Crystal record: AuCu5Sn6 (P-3m1)

The starting structure is that of SnCu (P6_3/mmc), with 1/6 of the Cu replaced by Au in one ordered arrangement.

Method
Structure relaxed by PBE in the program VASP. Relaxed separately: the machine-learned potential PET-MAD-S 1.6.

Computing times, on virtual CPUs of a shared server
Method | k-points | One run
PBE (VASP) | 8×8×2 | not given
r2SCAN (GPAW) | 8×8×2 | 15 min on 8 CPUs
PET-MAD-S 1.6 | n/a | under 1 s on 1 CPU
One run is the wall time to compute the 12-atom cell from scratch, at fixed geometry with those k-points, plus any analysis of its bands, orbitals and charges, which differs between methods.

The density of states is a broadened average over interpolated bands, and can be 20% or more from the value at the Fermi level itself. The k-mesh alone can make changes of about 3% in the density of states, so its trend here is hardly resolved.

Structure
The crystal is trigonal (P-3m1). Its primitive cell in extended XYZ format, in Å:
12
Lattice="4.2255 0 0 -2.1128 3.6594 0 0 0 15.5932" pbc="T T T"
Cu 0 0 13.052
Cu 0 0 0
Cu 0 0 2.541
Cu 0 0 5.066
Cu 0 0 10.527
Sn 0 2.44 14.318
Sn 2.113 1.22 1.276
Sn 0 2.44 3.8
Sn 2.113 1.22 6.309
Sn 0 2.44 9.284
Sn 2.113 1.22 11.793
Au 0 0 7.797

Properties
Method | Formation energy (eV/atom) | Bulk modulus (GPa) | Density of states within 0.4 eV of E_F (states/eV per atom)
PBE | −0.060 | n/a | 0.35
PET-MAD-S 1.6 | −0.007 | 84 | n/a

Stability
At 0 K, PET-MAD-S 1.6 finds no imaginary vibration in a supercell of 48 atoms.